Ta3HfZr2N3 (Cm)

This crystal was derived from TaNbN (P31m; itself made from Ta2N by substitution) by replacing 66.7% of the Nb by Zr in an ordered pattern, then replacing Nb by Hf.

r2SCAN: meta-GGA DFT (VASP), gave the structure
MACE-MPA-0: machine-learned potential, relaxed for itself
PW91: plane-wave DFT (VASP), relaxed for itself

Computing times, on virtual CPUs of a shared server
Method | k-points | One run
r2SCAN (VASP) | 7×7×7 | not given
r2SCAN (GPAW) | 7×7×7 | 11 min on 8 CPUs
PW91 (VASP) | 7×7×7 | not given
r2SCAN+rVV10 (VASP) | 7×7×7 | not given
MACE-MPA-0 | n/a | under 1 s on 1 CPU
One run is the wall time to compute the 9-atom cell from scratch, at fixed geometry with those k-points, plus any analysis of its bands, orbitals and charges, which differs between methods.

The density of states is a broadened average over interpolated bands, and can be 20% or more from the value at the Fermi level itself.

Method | Formation energy (eV/atom) | Volume per atom (Å³) | Bulk modulus (GPa) | Density of states at E_F (states/eV per atom)
r2SCAN | −1.234 | 14.38 | n/a | 0.37
MACE-MPA-0 | −1.069 | 14.63 | 220 | n/a
PW91 | −1.118 | 14.55 | n/a | 0.43

It has no band gap in r2SCAN, and the states at the Fermi level are mainly Ta d and Zr d.

At 0 K, MACE-MPA-0 finds no imaginary vibration in a supercell of 72 atoms.

data_Ta3HfZr2N3
_symmetry_space_group_name_H-M 'Cm'
_symmetry_Int_Tables_number 8
_cell_length_a 5.451
_cell_length_b 9.422
_cell_length_c 5.039
_cell_angle_alpha 90
_cell_angle_beta 90.35
_cell_angle_gamma 90
loop_
_atom_site_label
_atom_site_fract_x
_atom_site_fract_y
_atom_site_fract_z
N1 0.4991 0.1649 0.5119
N2 0.0034 0 0.986
Zr1 0.3325 0.3329 0.2462
Hf1 0.3343 0 0.2469
Ta1 0.1676 0.1671 0.7489
Ta2 0.6638 0 0.753